Sr2IrPtGa4 (Amm2)

The starting structure is a calculated one from the Open Quantum Materials Database.

How was it computed?
The geometry is from r2SCAN (VASP, 450 eV cutoff) under symmetry constraints. Single-point runs followed with the hybrid HSE06 (VASP). Values from PBEsol (GPAW) and the machine-learned potential PET-MAD-S 1.6 follow a separate relaxation.

Computing times, on virtual CPUs of a shared Intel Xeon server
Method | k-points | One run
r2SCAN (VASP) | 5×9×9 | not given
r2SCAN (GPAW) | 5×9×9 | 5.7 min on 8 CPUs
PBEsol (GPAW) | 5×9×9 | 3.7 min on 2 CPUs
revTPSS (VASP) | 5×9×9 | not given
MS-PBEl (VASP) | 5×9×9 | not given
HSE06 (VASP) | 4×8×8 | not given
PET-MAD-S 1.6 | n/a | under 1 s on 1 CPU
One run is the wall time to compute the 8-atom cell from scratch, at fixed geometry with those k-points, plus any analysis of its bands, orbitals and charges, which differs between methods. HSE06 (VASP) takes its exact exchange from every second k-point along each axis.

HSE06 tends to make a metal's bands too wide and its moments too large, so a GGA is often nearer to measurement. The density of states is a broadened average over interpolated bands, and can be 20% or more from the value at the Fermi level itself.

Where are the atoms?
The crystal is orthorhombic (Amm2). Its primitive cell in extended XYZ format, in Å:
8
Lattice="-7.3829 0 0 0 -2.0796 5.6316 0 2.0796 5.6316" pbc="T T T"
Ga -1.396 0 8.179
Ga -5.987 0 8.179
Ga -2.237 0 4.297
Ga -5.146 0 4.297
Sr 0 0 11.261
Sr -3.691 0 1.219
Ir 0 0 3.061
Pt -3.691 0 9.403

What does the calculation predict?
Property | r2SCAN | HSE06 | PBEsol | PET-MAD-S 1.6
Formation energy (eV/atom) | −0.726 | n/a | −0.640 | −0.736
Volume per atom (Å³) | 21.62 | n/a | 21.10 | 21.69
Bulk modulus (GPa) | n/a | n/a | n/a | 60
Density of states at E_F (states/eV per atom) | 0.41 | 0.32 | 0.45 | n/a

It has no band gap in r2SCAN. It has none in HSE06 either.

What is known of its stability?
At 0 K, PET-MAD-S 1.6 finds no imaginary vibration in a supercell of 64 atoms.